Relaxed structures: PbZrTe3

In PbZrTe3, every Te atom was replaced by S or Se. Each began in the structure of PbZrTe3, and the atoms and the lattice relaxed within its symmetry.

PbZrS3 (R3m), relaxed in rev-vdW-DF2 (VASP):
{"group": "R3m", "cell": {"a": 3.737, "c": 30.532}, "sites": [["Pb", "3a", 0, 0, 0.5906], ["S", "3a", 0, 0, 0.0205], ["S", "3a", 0, 0, 0.2062], ["S", "3a", 0, 0, 0.7808], ["Zr", "3a", 0, 0, 0.4019]]}
